Relaxed structures from a DFT study of interstitial Pd in SiO2 (P3221)

They can include metastable forms and reference structures, such as a clean host or a free molecule. Learned potentials proposed many of the starting structures, and made any amorphous part.

A periodic cell (O108PdSi54), relaxed in r2SCAN:
163
Lattice="7.3794 -4.2605 -10.8317 0 8.521 -10.8317 7.3794 4.2605 10.8317" pbc="T T T"
O 8.756 5.41 -17.407
O 5.778 3.782 -16.909
Si 6.288 2.387 -16.28
O 7.728 2.55 -15.584
O 7.675 6.022 -15.074
Si 8.692 1.979 -14.415
Si 11.137 6.242 -14.422
Si 6.213 6.266 -14.44
O 8.144 0.586 -13.806
O 5.68 4.89 -13.795
O 10.606 4.853 -13.795
O 6.283 7.376 -13.267
O 8.756 3.079 -13.23
O 11.205 7.346 -13.24
Si 7.225 -0.059 -12.636
Si 9.681 4.248 -12.614
Si 4.744 4.289 -12.622
O 6.244 1.075 -12.029
O 3.839 5.444 -11.966
O 8.756 5.408 -11.98
O 5.685 3.603 -11.504
O 3.233 7.94 -11.458
O 8.206 -0.571 -11.45
O 10.617 3.656 -11.438
O 8.158 7.902 -11.449
O 13.043 7.888 -11.392
Si 6.207 2.213 -10.873
Si 8.693 -1.975 -10.824
Si 11.143 2.267 -10.811
Si 8.694 6.521 -10.808
Si 13.6 6.5 -10.796
Si 3.772 6.565 -10.811
O 7.678 2.435 -10.249
O 5.243 6.789 -10.193
O 10.149 6.754 -10.149
O 5.22 1.745 -9.683
O 10.14 1.746 -9.656
O 7.69 -2.448 -9.647
O 7.689 6.013 -9.647
O 12.609 5.972 -9.635
O 2.788 6.054 -9.638
Si 8.662 1.975 -9.052
Si 6.214 -2.227 -9.038
Si 3.768 1.996 -9.031
Si 1.317 6.247 -9.011
Si 11.156 6.241 -8.988
Si 6.225 6.263 -9.022
O 8.144 0.601 -8.387
O 5.69 4.882 -8.387
O 3.231 9.102 -8.392
O 8.161 9.145 -8.398
O 13.049 9.16 -8.444
O 10.621 4.861 -8.349
O 3.843 3.104 -7.858
O 8.695 3.122 -7.91
O 6.28 7.385 -7.862
O 6.261 -1.14 -7.84
O 1.357 7.361 -7.836
O 11.25 7.36 -7.821
Si 7.212 0.001 -7.21
Si 9.656 4.219 -7.224
Si 4.762 4.262 -7.217
Si 2.299 8.509 -7.209
Si 7.219 8.534 -7.234
Si 12.158 8.562 -7.238
O 13.768 5.616 -6.709
O 11.101 1.051 -6.598
O 6.289 1.158 -6.574
O 3.822 5.406 -6.576
O 8.748 5.373 -6.56
O 6.288 9.675 -6.581
O 11.202 9.695 -6.601
O 3.228 -0.593 -6.051
O 10.562 3.523 -6.077
O 8.144 7.897 -6.076
O 8.147 -0.616 -6.044
O 0.766 3.671 -6.045
O 5.698 3.658 -6.046
O 3.231 7.9 -6.036
Si 3.757 -1.98 -5.421
Si 8.68 -1.998 -5.405
Si 11.086 2.146 -5.419
Si 1.314 2.279 -5.434
Si 6.218 2.272 -5.407
Si 3.76 6.515 -5.4
Si 8.664 6.52 -5.428
O 10.136 -1.761 -4.752
O 5.216 -1.745 -4.776
O 12.604 2.16 -4.8
O 2.775 2.523 -4.794
O 7.678 2.504 -4.764
O 5.223 6.757 -4.769
O 10.123 6.812 -4.807
Pd 12.864 4.248 -4.504
O 10.136 10.292 -4.256
O 10.12 1.715 -4.211
O 5.22 1.768 -4.24
O 2.774 6.001 -4.225
O 7.682 6.024 -4.245
O 12.604 6.342 -4.221
O 5.216 10.264 -4.238
Si 13.669 1.87 -3.568
Si 3.755 2.015 -3.612
Si 8.664 2.005 -3.586
Si 6.223 6.259 -3.601
Si 11.088 6.375 -3.599
Si 8.68 10.528 -3.603
O 3.22 0.638 -2.967
O 5.703 4.875 -2.96
O 8.156 9.145 -2.962
O 13.165 0.473 -2.935
O 8.145 0.626 -2.94
O 10.563 4.996 -2.949
O 8.75 3.148 -2.451
O 3.817 3.132 -2.445
O 6.29 7.378 -2.437
O 11.108 7.47 -2.42
O 8.75 11.643 -2.436
O 13.775 2.894 -2.301
Si 2.292 0.02 -1.797
Si 7.216 -0.006 -1.782
Si 12.162 -0.039 -1.775
Si 4.758 4.268 -1.797
Si 9.663 4.304 -1.796
Si 7.22 8.528 -1.797
O 6.279 1.144 -1.155
O 1.347 1.158 -1.153
O 11.255 1.166 -1.199
O 3.838 5.425 -1.158
O 6.281 9.673 -1.16
O 8.706 5.404 -1.11
O 10.632 3.666 -0.673
O 5.68 3.643 -0.625
O 8.148 7.92 -0.622
Si 6.222 2.263 0.007
Si 11.158 2.283 -0.031
Si 8.666 6.543 0.037
O 2.79 2.475 0.624
O 7.684 2.515 0.635
O 12.606 2.549 0.626
O 10.138 6.774 0.649
O 5.218 6.774 0.667
O 7.69 11 0.655
O 10.145 1.771 1.124
O 5.241 1.734 1.177
O 7.675 6.068 1.223
Si 3.772 1.957 1.797
Si 8.694 2.005 1.789
Si 6.208 6.3 1.853
O 10.627 4.867 2.429
O 8.206 9.099 2.433
O 5.685 4.914 2.492
O 3.839 3.072 2.958
O 8.76 3.116 2.963
O 6.255 7.441 3.003
Si 4.741 4.231 3.61
Si 9.685 4.273 3.599
Si 7.227 8.577 3.618
O 8.758 5.441 4.213
O 5.673 3.634 4.787
Si 6.213 2.258 5.43
O 7.673 2.504 6.066
O 7.732 5.968 6.567

A periodic cell (O108PdSi54), relaxed in r2SCAN:
163
Lattice="7.3794 -4.2605 -10.8317 0 8.521 -10.8317 7.3794 4.2605 10.8317" pbc="T T T"
O 8.714 5.356 -17.425
O 5.701 3.65 -16.939
Si 6.225 2.272 -16.286
O 7.675 2.542 -15.634
O 7.666 6.007 -15.095
Si 8.669 2.019 -14.472
Si 6.205 6.25 -14.463
Si 11.125 6.244 -14.446
O 8.121 0.631 -13.872
O 5.685 4.859 -13.836
O 10.601 4.867 -13.794
O 8.727 3.112 -13.282
O 6.262 7.36 -13.29
O 11.193 7.371 -13.286
Si 7.233 0.043 -12.658
Si 4.745 4.267 -12.662
Si 9.658 4.256 -12.633
O 3.819 5.441 -12.056
O 6.27 1.183 -12.038
O 8.717 5.404 -12.003
O 8.225 -0.468 -11.491
O 10.584 3.639 -11.461
O 5.663 3.667 -11.474
O 3.223 7.934 -11.48
O 8.114 7.905 -11.481
O 13.045 7.832 -11.43
Si 8.728 -1.88 -10.878
Si 3.743 6.526 -10.861
Si 6.193 2.276 -10.848
Si 11.112 2.253 -10.828
Si 13.507 6.404 -10.827
Si 8.636 6.522 -10.84
O 7.648 2.51 -10.189
O 5.194 6.773 -10.205
O 10.085 6.769 -10.183
Pd 1.106 8.482 -10.095
O 7.602 -2.24 -9.734
O 10.108 1.75 -9.666
O 5.185 1.755 -9.695
O 2.769 5.937 -9.707
O 12.499 5.925 -9.676
O 7.64 6.018 -9.673
Si 6.146 -2.174 -9.035
Si 3.73 1.993 -9.041
Si 8.646 1.985 -9.03
Si 1.338 6.145 -8.983
Si 11.07 6.245 -9.017
Si 6.182 6.258 -9.033
O 8.115 0.6 -8.399
O 5.662 4.868 -8.404
O 10.55 4.873 -8.361
O 3.194 9.122 -8.394
O 8.114 9.116 -8.394
O 13.064 9.184 -8.421
O 3.806 3.101 -7.865
O 6.243 7.366 -7.857
O 11.199 7.391 -7.888
O 6.205 -1.114 -7.823
O 8.716 3.081 -7.84
O 1.43 7.193 -7.725
Si 12.133 8.542 -7.253
Si 7.193 0.004 -7.213
Si 9.642 4.23 -7.193
Si 4.732 4.258 -7.232
Si 2.293 8.47 -7.207
Si 7.185 8.509 -7.218
O 11.205 1.145 -6.56
O 6.279 1.164 -6.576
O 3.801 5.414 -6.6
O 8.706 5.381 -6.566
O 13.699 5.41 -6.615
O 6.271 9.671 -6.577
O 11.19 9.667 -6.585
O 3.209 -0.615 -6.071
O 8.143 -0.644 -6.078
O 5.671 3.662 -6.058
O 8.122 7.888 -6.056
O 0.735 3.611 -5.981
O 10.598 3.631 -6.032
O 3.278 7.939 -6.038
Si 3.742 -1.991 -5.421
Si 8.665 -2.029 -5.436
Si 1.283 2.216 -5.397
Si 6.221 2.287 -5.42
Si 11.137 2.253 -5.384
Si 3.766 6.528 -5.427
Si 8.663 6.512 -5.415
O 5.209 -1.757 -4.795
O 10.125 -1.795 -4.792
O 2.764 2.435 -4.8
O 7.692 2.516 -4.805
O 5.239 6.725 -4.805
O 10.132 6.764 -4.801
O 12.591 2.478 -4.72
O 2.759 6.042 -4.26
O 12.59 6.027 -4.296
O 10.13 1.745 -4.227
O 5.25 1.78 -4.236
O 7.69 5.997 -4.233
O 5.209 10.268 -4.246
O 10.127 10.312 -4.236
Si 3.772 1.974 -3.623
Si 8.66 1.998 -3.618
Si 13.612 1.975 -3.566
Si 6.218 6.227 -3.622
Si 11.135 6.257 -3.637
Si 8.669 10.557 -3.589
O 3.303 0.564 -2.999
O 8.114 0.623 -2.979
O 5.68 4.855 -2.972
O 10.596 4.878 -2.992
O 13.101 0.594 -2.908
O 8.149 9.176 -2.936
O 3.795 3.111 -2.471
O 8.704 3.126 -2.463
O 6.278 7.36 -2.478
O 11.198 7.37 -2.465
O 13.704 3.1 -2.406
O 8.717 11.706 -2.444
Si 7.18 -0.003 -1.817
Si 12.136 -0.033 -1.775
Si 2.299 0.069 -1.825
Si 4.728 4.25 -1.813
Si 9.642 4.274 -1.833
Si 7.188 8.511 -1.821
O 1.488 1.413 -1.371
O 6.237 1.132 -1.17
O 3.805 5.407 -1.173
O 8.713 5.423 -1.189
O 6.182 9.614 -1.213
O 11.206 1.124 -1.148
O 10.553 3.636 -0.664
O 5.647 3.628 -0.64
O 8.103 7.904 -0.635
Si 6.174 2.247 -0.001
Si 11.077 2.263 -0.011
Si 8.643 6.522 -0.004
O 7.635 2.489 0.636
O 10.106 6.761 0.629
O 2.773 2.61 0.684
O 12.507 2.571 0.655
O 5.189 6.748 0.657
O 7.583 10.697 0.704
O 10.084 1.737 1.146
O 5.189 1.739 1.176
O 7.651 5.999 1.16
Si 3.74 2.001 1.831
Si 8.633 1.981 1.799
Si 6.197 6.239 1.816
O 5.67 4.853 2.45
O 10.577 4.87 2.426
O 8.257 8.999 2.502
O 3.825 3.077 3.033
O 8.715 3.097 2.964
O 6.277 7.346 2.994
Si 4.753 4.25 3.637
Si 9.647 4.251 3.595
Si 7.237 8.474 3.638
O 8.702 5.389 4.237
O 5.694 3.654 4.806
Si 6.212 2.26 5.427
O 7.671 2.504 6.063
O 7.677 5.963 6.605

A periodic cell (O48PdSi24, charge -2), relaxed in r2SCAN:
73
Lattice="-4.9196 -8.521 0 -9.8392 0 0 0 0 -10.8317" pbc="T T T"
Pd -14.258 -8.376 -10.775
Si -11.172 -2.387 -10.829
Si -8.395 -6.284 -10.74
O -11.858 -5.944 -10.265
O -4.676 -1.758 -10.198
O -6.941 -6.034 -10.11
O -9.767 -2.076 -10.083
O -7.16 -2.432 -9.799
O -2.357 -2.892 -9.701
O -9.438 -6.725 -9.592
O -4.345 -6.027 -9.247
Si -10.961 -6.476 -9.072
Si -8.551 -2.284 -9.022
Si -3.703 -2.292 -9.037
Si -5.863 -6.366 -8.929
O -11.474 -7.855 -8.385
O -6.25 -7.862 -8.363
O -8.899 -3.662 -8.249
O -4.391 -3.412 -8.144
O -3.312 -1.051 -8.084
O -10.878 -5.378 -7.869
O -8.48 -1.112 -7.905
O -6.22 -5.361 -7.675
Si -12.443 -8.488 -7.268
Si -7.328 -8.48 -7.333
Si -9.929 -4.29 -7.173
Si -5.235 -4.248 -7.069
O -8.296 -7.336 -6.747
O -13.352 -7.371 -6.551
O -10.872 -3.124 -6.566
O -6.223 -3.207 -6.341
O -6.588 -0.638 -6.13
O -1.64 -0.636 -6.077
O -9.08 -4.949 -5.972
O -4.194 -4.881 -5.999
Si -8.575 -6.398 -5.461
Si -3.646 -6.269 -5.375
Si -10.958 -2.005 -5.406
Si -6.121 -1.954 -5.337
O -4.587 -1.797 -4.857
O -9.509 -1.772 -4.759
O -12.066 -5.997 -4.668
O -9.7 -7.106 -4.573
O -7.226 -6.183 -4.609
O -4.715 -6.839 -4.311
O -2.146 -2.484 -4.253
O -7.048 -2.323 -4.087
Si -11.012 -6.74 -3.655
Si -3.629 -2.264 -3.643
Si -6.097 -6.595 -3.53
Si -8.534 -2.124 -3.502
O -11.542 -8.132 -3.097
O -4.141 -3.631 -2.976
O -8.973 -3.542 -2.871
O -6.506 -7.987 -2.814
O -10.442 -5.645 -2.611
O -5.996 -5.397 -2.462
O -3.606 -1.092 -2.533
O -8.612 -0.966 -2.419
Si -9.835 -4.409 -1.827
Si -5.066 -4.253 -1.778
Si -12.59 -8.28 -1.703
O -12.788 -6.631 -1.696
Si -2.609 -0.105 -1.74
O -10.973 -3.446 -1.185
O -6.036 -3.071 -1.235
O -8.353 -7.45 -1.029
O -6.483 -0.513 -0.762
O -8.882 -4.914 -0.62
O -4.201 -4.793 -0.564
O -1.867 -0.995 -0.613
Si -13.399 -6.288 -0.063
Si -6.112 -1.911 -0.108

A periodic cell (O108PdSi54, charge -2), relaxed in r2SCAN:
163
Lattice="7.3794 -4.2605 -10.8317 0 8.521 -10.8317 7.3794 4.2605 10.8317" pbc="T T T"
O 8.7 5.367 -17.412
O 5.74 3.654 -16.916
Si 6.247 2.265 -16.282
O 7.68 2.497 -15.592
O 7.694 6.02 -15.066
Si 11.11 6.274 -14.477
Si 8.677 1.97 -14.434
Si 6.224 6.249 -14.441
O 8.154 0.598 -13.798
O 5.721 4.854 -13.805
O 10.61 4.887 -13.815
O 8.754 3.106 -13.285
O 6.284 7.358 -13.269
O 11.113 7.415 -13.331
Si 7.239 -0.038 -12.608
Si 9.689 4.249 -12.648
Si 4.764 4.254 -12.647
O 6.266 1.156 -12.058
O 3.819 5.388 -12.027
O 8.756 5.392 -11.997
O 3.445 7.965 -11.602
O 5.688 3.638 -11.472
O 10.627 3.623 -11.492
O 8.125 7.885 -11.456
O 8.09 -0.593 -11.395
O 12.874 7.716 -11.42
Si 6.225 2.24 -10.868
Si 13.485 6.338 -10.853
Si 3.778 6.582 -10.917
Si 8.662 6.503 -10.829
Pd 0.681 8.559 -10.73
O 7.686 2.493 -10.23
O 5.236 6.695 -10.208
O 10.105 6.762 -10.167
O 2.756 6.054 -9.759
O 5.233 1.754 -9.682
O 10.132 1.764 -9.666
O 12.49 5.776 -9.727
O 7.681 5.97 -9.664
O 7.848 -1.941 -9.317
Si 6.32 -2.094 -8.96
Si 3.786 1.998 -9.021
Si 8.658 1.984 -9.042
Si 1.343 6.207 -9.019
Si 6.218 6.225 -9.033
Si 11.119 6.228 -9.029
O 8.102 0.655 -8.354
O 8.18 9.146 -8.36
O 3.253 9.173 -8.376
O 13.219 9.227 -8.377
O 5.72 4.854 -8.349
O 10.577 4.893 -8.329
O 11.342 7.405 -7.952
O 8.72 3.121 -7.886
O 1.379 7.338 -7.861
O 6.303 7.366 -7.887
O 6.05 -1.01 -7.755
O 3.862 3.093 -7.834
Si 2.292 8.534 -7.259
Si 12.243 8.569 -7.28
Si 7.148 0.04 -7.207
Si 9.64 4.239 -7.2
Si 4.765 4.262 -7.189
Si 7.213 8.52 -7.227
O 11.201 1.14 -6.581
O 6.313 1.255 -6.561
O 3.813 5.429 -6.611
O 8.71 5.398 -6.582
O 13.74 5.423 -6.628
O 6.254 9.64 -6.58
O 11.257 9.669 -6.634
O 3.26 -0.627 -6.078
O 8.09 -0.631 -6.066
O 3.223 7.918 -6.07
O 8.142 7.896 -6.058
O 0.766 3.621 -5.962
O 10.569 3.615 -6.032
O 5.667 3.706 -5.973
Si 3.785 -2.012 -5.445
Si 8.647 -2.009 -5.447
Si 11.113 2.232 -5.397
Si 3.742 6.535 -5.431
Si 8.668 6.516 -5.422
Si 1.308 2.223 -5.346
Si 6.185 2.304 -5.347
O 5.24 -1.793 -4.79
O 10.127 -1.777 -4.837
O 10.127 6.736 -4.78
O 5.204 6.755 -4.777
O 2.737 2.469 -4.67
O 12.555 2.453 -4.727
O 7.65 2.56 -4.703
O 10.096 1.721 -4.251
O 2.754 6.015 -4.264
O 7.67 5.985 -4.276
O 12.588 6.002 -4.326
O 10.145 10.215 -4.331
O 5.192 1.724 -4.245
O 5.209 10.311 -4.249
Si 8.658 1.998 -3.577
Si 13.588 1.95 -3.575
Si 6.217 6.228 -3.63
Si 11.154 6.237 -3.634
Si 8.721 10.558 -3.639
Si 3.728 1.868 -3.508
O 3.336 0.398 -3.036
O 5.728 4.861 -2.962
O 10.64 4.855 -2.977
O 8.191 9.149 -3.007
O 8.133 0.613 -2.946
O 13.061 0.577 -2.903
O 13.661 3.111 -2.465
O 6.341 7.341 -2.475
O 11.232 7.353 -2.471
O 8.776 11.69 -2.536
O 3.997 3.041 -2.421
O 8.787 3.096 -2.398
Si 7.268 8.502 -1.865
Si 7.188 -0.004 -1.787
Si 12.087 -0.038 -1.774
O 1.859 1.791 -1.768
Si 4.818 4.225 -1.781
Si 9.73 4.247 -1.784
Si 2.21 0.148 -1.716
O 6.246 9.585 -1.253
O 3.872 5.388 -1.163
O 8.805 5.408 -1.157
O 11.206 1.136 -1.11
O 6.287 1.156 -1.138
O 8.193 7.909 -0.676
O 10.669 3.645 -0.618
O 5.788 3.689 -0.594
Si 1.338 2.153 -0.117
Si 6.239 2.271 0.034
Si 11.204 2.27 0.046
Si 3.764 6.5 -0.002
Si 8.711 6.538 -0.005
O 7.726 2.471 0.638
O 2.838 2.573 0.553
O 12.663 2.512 0.654
O 5.21 6.769 0.663
O 10.157 6.789 0.659
O 7.524 10.707 0.74
O 7.686 6.035 1.138
O 5.258 1.79 1.217
O 10.189 1.785 1.215
Si 3.732 2.034 1.748
Si 8.713 2.005 1.823
Si 6.237 6.271 1.806
O 10.618 4.876 2.425
O 5.715 4.897 2.462
O 8.346 9.065 2.539
O 3.818 3.133 2.951
O 8.742 3.138 2.973
O 6.349 7.393 2.963
Si 4.755 4.256 3.597
Si 9.701 4.27 3.613
Si 7.307 8.501 3.642
O 8.792 5.431 4.254
O 5.694 3.637 4.76
Si 6.22 2.257 5.405
O 7.692 2.463 6.003
O 7.609 5.913 6.536

A periodic cell (O48PdSi24, charge -2), relaxed in r2SCAN:
73
Lattice="-4.9196 -8.521 0 -9.8392 0 0 0 0 -10.8317" pbc="T T T"
Si -8.578 -6.174 -10.798
Si -6.117 -1.934 -10.769
O -11.986 -6.12 -10.17
O -7.072 -6.037 -10.232
O -9.564 -1.637 -10.091
O -4.656 -1.625 -10.125
O -2.112 -2.353 -9.815
O -4.605 -6.823 -9.68
O -9.504 -6.708 -9.582
O -7.102 -2.444 -9.576
Si -6.047 -6.493 -9.063
Si -3.53 -2.193 -9.11
Si -10.997 -6.53 -8.985
Si -8.566 -2.179 -8.964
O -3.964 -3.651 -8.54
O -6.604 -7.804 -8.316
O -9.113 -3.558 -8.32
O -11.438 -7.897 -8.249
O -5.944 -5.297 -7.984
O -11.012 -5.34 -7.895
O -3.45 -1.153 -7.863
O -8.492 -1.057 -7.802
Si -4.965 -4.164 -7.38
Si -7.511 -8.502 -7.181
Si -10.083 -4.217 -7.211
Si -12.439 -8.495 -7.119
O -5.81 -2.906 -6.881
O -11.065 -3.118 -6.561
O -8.507 -7.419 -6.517
O -13.346 -7.299 -6.529
O -9.174 -4.922 -6.093
O -4.136 -4.794 -6.138
O -1.628 -0.581 -6.031
O -6.667 -0.645 -5.936
Si -6.162 -2.129 -5.487
Si -8.62 -6.251 -5.392
Si -3.622 -6.14 -5.41
Si -10.976 -1.99 -5.387
O -9.469 -1.895 -4.879
O -7.153 -5.965 -4.794
O -7.286 -3.04 -4.809
O -4.728 -1.91 -4.755
O -12.03 -5.838 -4.743
O -4.691 -6.61 -4.292
O -9.622 -6.739 -4.233
O -2.194 -2.385 -4.213
Si -11.08 -6.457 -3.559
Si -6.137 -6.392 -3.621
Si -8.366 -2.395 -3.634
Si -3.682 -2.221 -3.584
O -11.691 -7.769 -2.974
O -6.736 -7.748 -2.969
O -8.917 -3.852 -3.006
O -7.076 -1.614 -2.95
O -4.085 -3.583 -2.827
O -3.658 -1.017 -2.498
O -10.928 -5.354 -2.396
O -6.023 -5.3 -2.444
Pd -9.806 -1.009 -2.365
Si -7.657 -0.274 -1.984
Si -7.689 -8.385 -1.82
Si -9.953 -4.208 -1.817
Si -5.044 -4.243 -1.705
O -13.353 -7.413 -1.206
O -8.621 -7.238 -1.185
O -10.993 -3.119 -1.19
O -5.961 -3.187 -0.939
O -4.113 -4.94 -0.598
O -6.698 -0.621 -0.621
O -1.862 -0.464 -0.624
O -9.102 -4.765 -0.532
Si -10.894 -1.837 -0.161
Si -13.421 -6.366 -0.043

A periodic cell (O108PdSi54, charge -2), relaxed in r2SCAN:
163
Lattice="7.3794 -4.2605 -10.8317 0 8.521 -10.8317 7.3794 4.2605 10.8317" pbc="T T T"
O 8.908 5.523 -17.715
O 5.625 3.607 -16.896
Si 6.215 2.261 -16.262
Si 8.572 6.343 -16.342
O 7.676 2.454 -15.617
O 7.467 5.465 -15.612
O 10.011 6.601 -15.622
Si 8.674 2.008 -14.434
Si 6.399 6.161 -14.442
Si 11.024 6.25 -14.436
O 5.809 4.692 -13.856
O 8.179 0.61 -13.784
O 10.595 4.895 -13.679
O 7.716 6.875 -13.732
O 8.738 3.097 -13.25
O 11.139 7.442 -13.348
Pd 5.018 7.585 -13.156
Si 4.838 4.245 -12.666
Si 7.224 0.015 -12.623
Si 9.646 4.237 -12.553
O 6.28 1.162 -11.998
O 3.803 5.316 -12.018
O 8.706 5.263 -11.784
O 3.071 7.924 -11.451
O 13.02 7.891 -11.51
O 8.139 -0.587 -11.431
O 10.623 3.584 -11.438
O 5.716 3.657 -11.422
O 8.086 7.89 -11.434
Si 3.83 6.548 -10.947
Si 13.572 6.528 -10.851
Si 8.641 -1.985 -10.795
Si 6.227 2.266 -10.813
Si 8.623 6.539 -10.799
O 7.695 2.43 -10.167
O 10.119 6.792 -10.204
O 5.167 6.778 -10.071
O 2.764 5.991 -9.807
O 12.578 6.032 -9.679
O 7.647 -2.473 -9.625
O 10.154 1.716 -9.608
O 5.225 1.753 -9.648
O 7.682 6.051 -9.562
Si 1.348 6.256 -9.121
Si 11.11 6.277 -9.051
Si 6.179 -2.236 -9.001
Si 3.766 1.997 -9.009
Si 8.685 1.962 -8.979
Si 6.207 6.266 -8.965
O 3.427 9.057 -8.478
O 10.596 4.884 -8.416
O 8.12 9.158 -8.359
O 13.024 9.172 -8.353
O 8.176 0.599 -8.295
O 5.707 4.86 -8.339
O 1.458 7.374 -7.958
O 6.22 -1.083 -7.879
O 8.735 3.126 -7.857
O 11.169 7.381 -7.875
O 3.816 3.112 -7.841
O 6.278 7.354 -7.767
Si 2.401 8.531 -7.344
Si 7.196 -0.02 -7.155
Si 4.743 4.263 -7.197
Si 9.678 4.276 -7.237
Si 7.211 8.525 -7.184
Si 12.081 8.53 -7.202
O 11.183 1.128 -6.567
O 3.801 5.419 -6.579
O 8.763 5.425 -6.572
O 13.693 5.431 -6.627
O 11.098 9.636 -6.565
O 6.287 1.167 -6.547
O 6.245 9.647 -6.546
O 0.797 3.666 -6.096
O 10.641 3.655 -6.101
O 3.227 7.926 -6.084
O 8.069 -0.705 -6.001
O 3.299 -0.606 -6.028
O 5.647 3.654 -6.012
O 8.177 7.93 -6.024
Si 3.825 -2.011 -5.394
Si 1.31 2.3 -5.414
Si 6.201 2.276 -5.377
Si 11.118 2.273 -5.418
Si 8.692 6.534 -5.399
Si 3.746 6.552 -5.427
O 5.323 -1.891 -4.898
O 12.586 2.509 -4.784
O 7.651 2.581 -4.76
O 5.211 6.787 -4.786
O 2.747 2.59 -4.748
O 10.14 6.75 -4.731
O 7.664 6.021 -4.26
O 12.604 5.957 -4.284
O 5.166 1.764 -4.246
O 10.11 1.843 -4.248
O 2.761 6.058 -4.245
O 5.129 10.273 -4.234
O 10.143 10.352 -4.222
Si 3.727 2.027 -3.586
Si 8.637 2.035 -3.58
Si 13.586 2.024 -3.614
Si 11.175 6.234 -3.593
Si 6.205 6.267 -3.623
Si 8.666 10.523 -3.612
O 13.067 0.642 -2.969
O 3.049 0.69 -2.979
O 8.143 0.693 -2.963
O 10.661 4.846 -2.956
O 5.651 4.896 -2.992
O 8.178 9.131 -2.952
O 8.72 3.196 -2.451
O 8.635 11.657 -2.457
O 3.84 3.102 -2.391
O 13.665 3.136 -2.443
O 11.264 7.316 -2.408
O 6.295 7.375 -2.45
Si 7.17 -0.264 -1.981
Si 2.155 0.032 -1.794
Si 12.091 0.017 -1.835
Si 4.792 4.252 -1.78
Si 9.686 4.282 -1.797
Si 7.221 8.523 -1.799
O 1.224 1.175 -1.151
O 6.488 1.221 -1.226
O 11.188 1.174 -1.171
O 8.78 5.468 -1.183
O 6.267 9.661 -1.176
O 3.818 5.361 -1.126
O 5.78 3.701 -0.644
O 10.582 3.658 -0.602
O 8.131 7.922 -0.607
Si 6.336 2.269 -0.075
Si 11.113 2.265 0.015
Si 3.76 6.474 0.039
Si 8.693 6.544 0.013
O 2.748 2.443 0.63
O 12.585 2.503 0.631
O 7.653 11.036 0.611
O 7.723 2.607 0.706
O 5.229 6.717 0.656
O 10.145 6.771 0.665
O 5.281 1.816 1.086
O 10.148 1.753 1.204
O 7.699 6.008 1.172
Si 3.835 1.975 1.743
Si 8.684 2.013 1.843
Si 6.242 6.244 1.819
O 8.184 9.148 2.392
O 5.724 4.884 2.502
O 10.621 4.873 2.459
O 3.858 3.099 2.917
O 6.311 7.396 2.949
O 8.784 3.098 3.044
Si 4.744 4.245 3.618
Si 7.25 8.552 3.566
Si 9.724 4.252 3.655
O 8.792 5.41 4.289
O 5.652 3.627 4.804
Si 6.154 2.238 5.452
O 7.626 2.458 6.072
O 7.666 6.066 6.568

A periodic cell (O48PdSi24, charge -2), relaxed in r2SCAN:
73
Lattice="-4.9196 -8.521 0 -9.8392 0 0 0 0 -10.8317" pbc="T T T"
Si -3.656 -6.31 -10.776
Si -10.868 -1.851 -10.672
O -7.112 -6.227 -10.334
O -12.015 -6.057 -10.175
O -4.614 -1.815 -10.148
O -9.502 -1.486 -9.906
O -9.564 -6.804 -9.69
O -7.097 -2.467 -9.727
O -4.644 -6.719 -9.571
O -2.109 -2.469 -9.634
Si -6.144 -6.403 -9.055
Si -11.003 -6.547 -9.015
Si -3.569 -2.225 -8.984
Si -8.46 -2.216 -8.92
O -9.091 -3.63 -8.46
O -11.537 -7.913 -8.367
O -6.177 -5.031 -8.236
O -4.014 -3.575 -8.235
O -6.606 -7.635 -8.131
O -3.506 -0.984 -7.958
O -10.891 -5.419 -7.863
O -8.313 -1.245 -7.657
Si -5.226 -4.109 -7.27
Si -9.967 -4.24 -7.248
Si -7.557 -8.451 -7.115
Si -7.393 -0.05 -7.096
O -6.163 -2.944 -6.727
O -10.9 -3.125 -6.568
O -13.302 -7.47 -6.459
O -8.581 -7.422 -6.403
O -4.613 -5.172 -6.219
O -8.951 -4.852 -6.154
O -6.34 -0.558 -6.022
O -1.684 -0.643 -6.038
Si -3.828 -6.298 -5.424
Si -10.994 -2.022 -5.362
Si -8.634 -6.207 -5.342
O -4.259 -2.65 -5.29
Si -5.778 -1.983 -5.31
O -9.487 -1.763 -4.818
O -12.294 -5.766 -4.746
O -7.221 -6.08 -4.599
O -7.035 -2.647 -4.4
O -9.804 -6.392 -4.251
O -4.753 -6.89 -4.236
O -2.057 -2.51 -4.153
Si -8.418 -2.276 -3.718
Si -11.252 -6.147 -3.59
Si -3.67 -2.284 -3.65
Si -6.169 -6.634 -3.503
Pd -5.031 -0.517 -3.539
O -4.149 -3.793 -3.023
O -8.975 -3.608 -2.974
O -6.661 -8.034 -2.893
O -11.666 -7.525 -2.848
O -8.33 -1.11 -2.578
O -11.133 -5.015 -2.457
O -6.023 -5.521 -2.344
O -3.028 -1.758 -2.005
Si -12.434 -8.497 -1.797
Si -5.051 -4.319 -1.83
Si -9.927 -4.162 -1.803
Si -2.565 -0.27 -1.704
O -8.583 -7.698 -1.147
O -5.99 -3.188 -1.139
O -13.464 -7.52 -1.015
O -10.515 -2.976 -0.924
O -9.065 -5.129 -0.842
O -6.531 -0.616 -0.679
O -4.136 -4.946 -0.636
O -1.521 -0.448 -0.446
Si -8.582 -6.469 -0.102
Si -6.039 -2.021 -0.032
